Computed properties of VNbO4 (Pmmm)

The starting structure is that of NbO2 (P4_2/mnm), with 1/2 of the Nb replaced by V in one ordered arrangement.

The geometry is from PBE (VASP, 520 eV cutoff) under symmetry constraints. Values from the machine-learned potential SevenNet-l3i5 follow a separate relaxation.

Computing times, on virtual CPUs of a shared server
Method | k-points | One run
PBE (VASP) | 11×5×5 | 3.3 min on 16 CPUs
SevenNet-l3i5 | n/a | 1 s on 1 CPU
One run is the wall time to compute the 12-atom cell from scratch, at fixed geometry with those k-points, plus any analysis of its bands, orbitals and charges, which differs between methods.

A machine-learned potential finds that this structure, once disturbed, distorts and gains at least 10 meV per atom. The density of states is a broadened average over interpolated bands, and can be 20% or more from the value at the Fermi level itself. PBE often misses the gap of magnetic compounds like this one. Bulk VNbO4 was computed with parallel spins. At its relaxed geometry under PBE, one antiparallel start ends about 110 meV per magnetic atom higher, and no other order was tried. The k-mesh alone can make changes of about 3% in the density of states, so its trend here is hardly resolved.

The crystal is orthorhombic, Pmmm (No. 47), with a = 2.976 Å, b = 6.690 Å, c = 6.731 Å. Its sites are O 2q (0, 0, 0.295), 2p (1/2, 0.297, 1/2), 2r (0, 1/2, 0.196), 2o (1/2, 0.200, 0); V 1f (1/2, 1/2, 0), 1g (0, 1/2, 1/2); Nb 1d (1/2, 0, 1/2), 1a (0, 0, 0).

Property | Method and value
Formation energy (eV/atom) | PBE gives −2.466
Spin moment per atom (μB) | PBE gives 0.28
Volume per atom (Å³) | PBE gives 11.17, SevenNet-l3i5 gives 11.65
Density of states within 0.4 eV of E_F (states/eV per atom) | PBE gives 0.52

It has no band gap in PBE, and the states at the Fermi level are mainly V d and Nb d.

A sample of this composition has been made, with a cell that fits P42/mnm (Ding et al., 2023).

At 0 K, SevenNet-l3i5 finds it unstable, with imaginary vibration at the zone centre (down to 167i cm⁻¹).